Relaxed structures: MgCd2ZnO4

In MgCd2ZnO4, every Cd atom was replaced by Cu or Sn. Each began in the structure of MgCd2ZnO4, and the atoms and the lattice relaxed within its symmetry.

MgCu2ZnO4 (Pm), held on the lattice of MgCd2ZnO4, spin-polarized, relaxed in PBEsol (VASP):
{"group": "Pm", "cell": {"a": 5.275, "b": 3.408, "c": 6.13, "beta": 90.04}, "sites": [["Cu", "1a", 0.0334, 0, 0.747], ["Cu", "1b", 0.5059, 0.5, 0.8348], ["Mg", "1a", 0.4894, 0, 0.3114], ["O", "1a", 0.3854, 0, 0.6817], ["O", "1a", 0.8632, 0, 0.2763], ["O", "1b", 0.3735, 0.5, 0.1601], ["O", "1b", 0.8793, 0.5, 0.8165], ["Zn", "1b", 0.991, 0.5, 0.1723]]}
